Relaxed structures: BiIn3S6

Films of BiIn3S6 with (010) faces were cut to different thicknesses. Each has the bulk's composition, and bare surfaces. Indices refer to the conventional cell of the ordered crystal (P21/m). The in-plane lattice was held at the bulk's, and all atoms relaxed.

The (010) surface of BiIn3S6 (P21/m), 3.9 Å film, relaxed in r2SCAN:
20
Lattice="12.6969 -0.0391 0 -4.6317 9.7664 0 0 0 14.9273" pbc="T T F"
S -0.206 3.289 5.403
S 3.03 5.323 6.029
S 6.548 6.569 6.21
S 2.614 8.752 6.25
S -2.872 9.494 6.846
S 8.729 3.107 6.935
In 0.682 4.885 6.968
In 0.096 1.565 7.084
Bi 3.637 2.939 7.306
In 7.617 1.098 7.391
In 0.449 8.629 7.536
Bi 4.428 6.788 7.621
In 7.969 8.163 7.844
In 7.383 4.842 7.96
S -0.663 6.62 7.993
S 10.938 0.234 8.081
S 5.451 0.975 8.677
S 1.517 3.158 8.718
S 5.035 4.404 8.899
S 8.271 6.439 9.525

The (010) surface of BiIn3S6 (P21/m), 3.9 Å film, relaxed in PBEsol:
20
Lattice="12.3322 -0.0011 0 -4.4697 9.6709 0 0 0 14.9273" pbc="T T F"
S -0.201 3.268 5.415
S 2.953 5.276 6.019
S 6.45 6.512 6.157
S 2.508 8.636 6.248
S 8.601 3.083 6.91
S -2.679 9.448 6.891
In 0.636 4.888 6.997
In 0.069 1.595 7.137
Bi 3.535 2.897 7.34
In 7.564 1.027 7.397
In 0.299 8.643 7.531
Bi 4.328 6.772 7.588
In 7.794 8.074 7.79
In 7.226 4.782 7.93
S 10.541 0.222 8.036
S -0.738 6.587 8.018
S 5.354 1.034 8.679
S 1.413 3.158 8.771
S 4.909 4.394 8.908
S 8.064 6.402 9.512

The (010) surface of BiIn3S6 (P21/m), 5.8 Å film, relaxed in r2SCAN:
30
Lattice="12.6969 -0.0391 0 -4.6317 9.7664 0 0 0 16.8546" pbc="T T F"
S 7.83 2.614 6.232
S -0.595 3.828 6.337
S -3.771 9.415 6.41
Bi 3.664 3.32 6.546
S 6.363 6.889 6.501
S 3.367 8.981 6.483
S 2.511 5.526 6.601
In -0.574 1.498 6.688
In 7.714 4.906 6.771
In 1.103 8.591 6.92
S 10.533 0.541 8.427
S 5.26 0.791 8.427
In 7.93 1.295 8.427
S 2.19 2.33 8.427
S 5.28 4.17 8.427
In 0.635 4.589 8.427
S 9.324 5.849 8.427
Bi 4.332 6.807 8.427
S -0.23 7.131 8.427
In 7.969 8.096 8.427
In 1.103 8.591 9.935
In 7.714 4.906 10.084
In -0.574 1.498 10.166
Bi 3.664 3.32 10.308
S 2.511 5.526 10.254
S 6.363 6.889 10.354
S 3.367 8.981 10.372
S -3.771 9.415 10.445
S -0.595 3.828 10.518
S 7.83 2.614 10.623

The (010) surface of BiIn3S6 (P21/m), 5.8 Å film, relaxed in PBEsol:
30
Lattice="12.3322 -0.0011 0 -4.4697 9.6709 0 0 0 16.8546" pbc="T T F"
S 7.547 2.567 6.217
S -0.568 3.785 6.306
S -3.511 9.283 6.413
Bi 3.562 3.322 6.543
S 6.235 6.885 6.501
S 3.304 8.93 6.5
S 2.418 5.55 6.615
In -0.464 1.466 6.707
In 7.509 4.859 6.775
In 1.031 8.53 6.923
S 10.269 0.529 8.427
S 5.034 0.835 8.427
In 7.673 1.304 8.427
S 2.089 2.321 8.427
S 5.158 4.175 8.427
In 0.583 4.585 8.427
S 9.147 5.748 8.427
Bi 4.205 6.817 8.427
S -0.326 7.092 8.427
In 7.831 8.019 8.427
In 1.031 8.53 9.931
In -0.464 1.466 10.148
In 7.509 4.859 10.08
S 2.418 5.55 10.24
Bi 3.562 3.322 10.312
S 6.235 6.885 10.353
S 3.304 8.93 10.354
S -3.511 9.283 10.442
S -0.568 3.785 10.548
S 7.547 2.567 10.638

The (010) surface of BiIn3S6 (P21/m), 7.7 Å film, relaxed in r2SCAN:
40
Lattice="12.6969 -0.0391 0 -4.6317 9.7664 0 0 0 18.7819" pbc="T T F"
S 5.916 7.094 5.535
S 7.594 3.178 5.664
S -0.647 3.56 6.191
S 2.319 9.213 6.406
S 2.269 5.658 6.457
S -2.465 9.304 6.58
In 7.106 5.314 6.687
Bi 3.724 3.39 6.783
In 0.504 1.559 6.902
Bi 4.133 7.228 7.41
In 7.26 1.715 7.545
In 0.053 9.041 7.497
S 11.501 0.09 8.081
In 0.383 4.792 8.111
S 5.204 4.745 8.309
S 8.88 5.873 8.422
In -3.767 8.368 8.524
S 4.999 1.461 8.554
S 1.967 2.758 8.578
S -0.421 7.173 9.064
S 8.486 2.554 9.717
S 6.099 6.969 10.204
S 3.066 8.266 10.228
In 11.833 1.36 10.258
S -0.815 3.854 10.36
S 2.861 4.982 10.473
In 7.682 4.935 10.671
S -3.436 9.637 10.701
In 0.805 8.012 11.237
In 8.013 0.686 11.285
Bi 3.932 2.499 11.372
In 7.561 8.168 11.88
Bi 4.341 6.337 11.999
In 0.959 4.413 12.095
S 10.531 0.423 12.202
S 5.796 4.069 12.325
S 5.746 0.515 12.375
S 8.712 6.167 12.591
S 0.471 6.55 13.118
S 2.15 2.633 13.247

The (010) surface of BiIn3S6 (P21/m), 7.7 Å film, relaxed in PBEsol:
40
Lattice="12.3322 -0.0011 0 -4.4697 9.6709 0 0 0 18.7819" pbc="T T F"
S 7.263 3.147 5.63
S 5.815 7.103 5.577
S -0.685 3.537 6.23
S 2.3 9.134 6.395
S 2.182 5.623 6.505
S -2.374 9.206 6.547
In 6.943 5.286 6.71
Bi 3.657 3.359 6.833
In 0.461 1.542 6.939
Bi 4.047 7.198 7.468
In 0.065 8.977 7.521
In 7.116 1.71 7.552
S 11.115 0.079 8.104
In 0.346 4.758 8.158
S 5.103 4.723 8.389
S 8.74 5.803 8.407
In -3.592 8.264 8.544
S 4.881 1.471 8.608
S 1.9 2.715 8.644
S -0.493 7.148 9.106
S 8.356 2.521 9.676
S 5.963 6.955 10.138
In 11.454 1.406 10.238
S 2.981 8.199 10.174
S -0.878 3.867 10.375
S 2.759 4.947 10.393
In 7.517 4.912 10.624
S -3.252 9.591 10.678
In 0.747 7.96 11.23
In 7.797 0.693 11.261
Bi 3.815 2.472 11.314
In 7.402 8.128 11.843
Bi 4.206 6.31 11.949
In 0.92 4.384 12.072
S 10.236 0.464 12.235
S 5.68 4.047 12.277
S 5.562 0.536 12.387
S 8.547 6.133 12.551
S 2.047 2.567 13.205
S 0.6 6.523 13.152
